Computed properties of AgIn2F7 (R-3m)

The starting structure is a calculated one from the Alexandria database (agm005839937).

VASP relaxed the cell in r2SCAN, with PBE PAW potentials (F, Ag, In_d), a 520 eV cutoff, Gaussian smearing of 0.1 eV. That geometry also served for the hybrid HSE06 (VASP). A copy was also relaxed with PBEsol (VASP).

Computing times, on virtual CPUs of a shared Intel Xeon server
Method | k-points | One run
r2SCAN (VASP) | 8×8×8 | 2.1 min on 8 CPUs
PBEsol (VASP) | 8×8×8 | 2.6 min on 2 CPUs
LAK (VASP) | 8×8×8 | 12 min on 2 CPUs
CAM-B3LYP (VASP) | 4×4×4 | 13 min on 16 CPUs
HSE06 (VASP) | 5×5×5 | 29 min on 16 CPUs
One run is the wall time to compute the 10-atom cell from scratch, at fixed geometry with those k-points, plus any analysis of its bands, orbitals and charges, which differs between methods. Semilocal runs correct the energies, forces and stresses of CAM-B3LYP (VASP) for a coarse k-mesh, and a single run's time leaves them out.

A machine-learned potential finds that this structure, once disturbed, distorts and gains at least 12 meV per atom.

The crystal is trigonal (R-3m). Its primitive cell in extended XYZ format, in Å:
10
Lattice="3.8122 0 0 -1.9061 -3.3015 0 0 2.201 -10.5948" pbc="T T T"
F 1.906 1.1 -5.297
F 1.906 -1.1 -7.86
F 0 0 -2.735
F 1.906 -1.1 -3.717
F 0 0 -6.878
F 1.906 1.1 -9.421
F 0 -2.201 -1.174
Ag 0 0 0
In 1.906 1.1 -7.365
In 0 -2.201 -3.23

At 0 K, the machine-learned potential SevenNet-0 finds it unstable, with imaginary vibration in a supercell of 40 atoms (down to 68i cm⁻¹).

Method | Band gap (eV) | Formation energy (eV/atom) | Volume per atom (Å³) | Harmonic-mean electron mass (m_e)
r2SCAN | 1.12 | −2.440 | 13.33 | 0.423
HSE06 | 2.61 | n/a | n/a | n/a
PBEsol | 0.41 | −2.135 | 13.29 | 0.394

In r2SCAN the gap is direct; the valence edge is mainly Ag d. In Quantum ESPRESSO, PBEsol gives a band gap of 0.55 eV (while in VASP it gives 0.41 eV). CAM-B3LYP typically makes a semiconductor's gap 2.5 eV too wide. The hybrid CAM-B3LYP in the program VASP disagrees on the band gap, giving 5.82 eV. AK13 in the program VASP disagrees on the harmonic-mean electron mass, giving 0.559 m_e.